Ni4Cu3Ag2 (Imm2)

This crystal was derived from Rh4Cu5 (I4/mmm) by replacing 40% of the Cu by Ag in an ordered pattern, then replacing Rh by Ni.

Method
We optimised the atoms and lattice with plane-wave PBEsol in VASP, keeping the symmetry. We then ran r2SCAN (VASP) on the result. For comparison we relaxed it with the machine-learned potential PET-OMat-S.

Computing times, on virtual CPUs of a shared Intel Xeon server
Method | k-points | One run
PBEsol (VASP) | 9×9×9 | 4.1 min on 8 CPUs
r2SCAN (VASP) | 9×9×9 | 10 min on 16 CPUs
mBEEF (VASP) | 9×9×9 | 70 min on 16 CPUs
PET-OMat-S | n/a | under 1 s on 1 CPU
One run is the wall time to compute the 9-atom cell from scratch, at fixed geometry with those k-points, plus any analysis of its bands, orbitals and charges, which differs between methods.

The density of states is a broadened average over interpolated bands, and can be 20% or more from the value at the Fermi level itself. The spins were started parallel, and another order may lie lower.

Properties
Property | PBEsol | PET-OMat-S | r2SCAN
Formation energy (eV/atom) | 0.147 | 0.150 | n/a
Spin moment per atom (μB) | 0.07 | n/a | 0.18
Volume per atom (Å³) | 12.06 | 12.59 | n/a
Bulk modulus (GPa) | n/a | 148 | n/a
Density of states at E_F (states/eV per atom) | 1.07 | n/a | 0.90

It has no band gap in PBEsol, and the states at the Fermi level are mainly Ni d.

Stability
At 0 K, PET-OMat-S finds no imaginary vibration in a supercell of 72 atoms. In PBEsol it is unstable against its elements.

Structure
The crystal is orthorhombic (Imm2). Its primitive cell in JSON:
{"lattice_angstrom": [[-3.9183, 3.8949, 1.7775], [3.9183, -3.8949, 1.7775], [3.9183, 3.8949, -1.7775]], "species": ["Ag", "Ag", "Cu", "Cu", "Cu", "Ni", "Ni", "Ni", "Ni"], "fractional": [[0.0029, 0.0, 0.0029], [0.6632, 0.0, 0.6632], [0.9953, 0.3297, 0.3249], [0.9953, 0.6703, 0.6656], [0.3312, 0.0, 0.3312], [0.3323, 0.3176, 0.6499], [0.6738, 0.6673, 0.3412], [0.3323, 0.6824, 0.0146], [0.6738, 0.3327, 0.0065]]}